Relaxed structures: Nb4N3

In Nb4N3, one Nb atom in 20 (4-fold site) was replaced by Mg or Sc. All runs used one cell of 35 atoms, in which the atoms and the lattice relaxed.

Mg substituting for Nb (4-fold site) in Nb4N3 (I4/mmm), 1 in 20, relaxed in r2SCAN:
{"group": "C2/m", "cell": {"a": 13.82, "b": 8.655, "c": 9.798, "beta": 134.73}, "sites": [["Mg", "2a", 0, 0, 0], ["N", "2c", 0, 0, 0.5], ["N", "4g", 0, 0.2378, 0], ["N", "4i", 0.1038, 0.5, 0.9003], ["N", "4i", 0.2001, 0, 0.3019], ["N", "8j", 0.1003, 0.2489, 0.4003], ["N", "8j", 0.1977, 0.2508, 0.8014], ["Nb", "2b", 0, 0.5, 0], ["Nb", "4h", 0, 0.26, 0.5], ["Nb", "4i", 0.0978, 0.5, 0.3983], ["Nb", "4i", 0.108, 0, 0.4106], ["Nb", "4i", 0.1963, 0.5, 0.7887], ["Nb", "4i", 0.1984, 0, 0.7992], ["Nb", "8j", 0.097, 0.2535, 0.904], ["Nb", "8j", 0.199, 0.2613, 0.2968]]}

Mg substituting for Nb (4-fold site) in Nb4N3 (I4/mmm), 1 in 20, relaxed in PBEsol:
{"group": "C2/m", "cell": {"a": 13.729, "b": 8.613, "c": 9.724, "beta": 134.76}, "sites": [["Mg", "2a", 0, 0, 0], ["N", "2c", 0, 0, 0.5], ["N", "4g", 0, 0.2403, 0], ["N", "4i", 0.1025, 0.5, 0.9001], ["N", "4i", 0.2003, 0, 0.3016], ["N", "8j", 0.1004, 0.2495, 0.4004], ["N", "8j", 0.1983, 0.2506, 0.8016], ["Nb", "2b", 0, 0.5, 0], ["Nb", "4h", 0, 0.2537, 0.5], ["Nb", "4i", 0.0983, 0.5, 0.3981], ["Nb", "4i", 0.1058, 0, 0.4079], ["Nb", "4i", 0.1971, 0.5, 0.7915], ["Nb", "4i", 0.1983, 0, 0.8001], ["Nb", "8j", 0.0971, 0.255, 0.9026], ["Nb", "8j", 0.1992, 0.2549, 0.2974]]}

Mg substituting for Nb (4-fold site) in Nb4N3 (I4/mmm), 1 in 20, relaxed in HSE06:
{"group": "C2/m", "cell": {"a": 13.729, "b": 8.599, "c": 9.734, "beta": 134.7}, "sites": [["Mg", "2a", 0, 0, 0], ["N", "2c", 0, 0, 0.5], ["N", "4g", 0, 0.238, 0], ["N", "4i", 0.1035, 0.5, 0.9], ["N", "4i", 0.2004, 0, 0.3022], ["N", "8j", 0.1003, 0.2491, 0.4004], ["N", "8j", 0.1974, 0.251, 0.8011], ["Nb", "2b", 0, 0.5, 0], ["Nb", "4h", 0, 0.2598, 0.5], ["Nb", "4i", 0.0978, 0.5, 0.3986], ["Nb", "4i", 0.1079, 0, 0.4105], ["Nb", "4i", 0.1964, 0.5, 0.7887], ["Nb", "4i", 0.1983, 0, 0.7992], ["Nb", "8j", 0.097, 0.2538, 0.9044], ["Nb", "8j", 0.1988, 0.261, 0.2964]]}

Sc substituting for Nb (4-fold site) in Nb4N3 (I4/mmm), 1 in 20, relaxed in r2SCAN:
{"group": "C2/m", "cell": {"a": 13.898, "b": 8.644, "c": 9.832, "beta": 134.97}, "sites": [["N", "2c", 0, 0, 0.5], ["N", "4g", 0, 0.2478, 0], ["N", "4i", 0.1015, 0.5, 0.9018], ["N", "4i", 0.2026, 0, 0.3041], ["N", "8j", 0.1005, 0.2497, 0.4011], ["N", "8j", 0.1997, 0.2498, 0.799], ["Nb", "2b", 0, 0.5, 0], ["Nb", "4h", 0, 0.2584, 0.5], ["Nb", "4i", 0.1, 0.5, 0.3996], ["Nb", "4i", 0.1035, 0, 0.4058], ["Nb", "4i", 0.197, 0.5, 0.7961], ["Nb", "4i", 0.2006, 0, 0.7988], ["Nb", "8j", 0.101, 0.2476, 0.9002], ["Nb", "8j", 0.1979, 0.2581, 0.2972], ["Sc", "2a", 0, 0, 0]]}

Sc substituting for Nb (4-fold site) in Nb4N3 (I4/mmm), 1 in 20, relaxed in PBEsol:
{"group": "C2/m", "cell": {"a": 13.783, "b": 8.617, "c": 9.75, "beta": 134.93}, "sites": [["N", "2c", 0, 0, 0.5], ["N", "4g", 0, 0.2482, 0], ["N", "4i", 0.1011, 0.5, 0.9017], ["N", "4i", 0.2025, 0, 0.3037], ["N", "8j", 0.1004, 0.2499, 0.4008], ["N", "8j", 0.1998, 0.25, 0.7997], ["Nb", "2b", 0, 0.5, 0], ["Nb", "4h", 0, 0.2521, 0.5], ["Nb", "4i", 0.0997, 0.5, 0.3997], ["Nb", "4i", 0.1027, 0, 0.4048], ["Nb", "4i", 0.1971, 0.5, 0.7961], ["Nb", "4i", 0.2, 0, 0.7987], ["Nb", "8j", 0.1003, 0.2528, 0.8998], ["Nb", "8j", 0.1982, 0.2521, 0.2976], ["Sc", "2a", 0, 0, 0]]}

Sc substituting for Nb (4-fold site) in Nb4N3 (I4/mmm), 1 in 20, relaxed in HSE06:
{"group": "C2/m", "cell": {"a": 13.817, "b": 8.585, "c": 9.772, "beta": 134.98}, "sites": [["N", "2c", 0, 0, 0.5], ["N", "4g", 0, 0.2477, 0], ["N", "4i", 0.1013, 0.5, 0.9013], ["N", "4i", 0.2028, 0, 0.3044], ["N", "8j", 0.1005, 0.2498, 0.401], ["N", "8j", 0.1996, 0.2499, 0.7984], ["Nb", "2b", 0, 0.5, 0], ["Nb", "4h", 0, 0.2583, 0.5], ["Nb", "4i", 0.1005, 0.5, 0.3994], ["Nb", "4i", 0.1035, 0, 0.4059], ["Nb", "4i", 0.1972, 0.5, 0.7966], ["Nb", "4i", 0.2007, 0, 0.7989], ["Nb", "8j", 0.1018, 0.2476, 0.9006], ["Nb", "8j", 0.1979, 0.2584, 0.2971], ["Sc", "2a", 0, 0, 0]]}
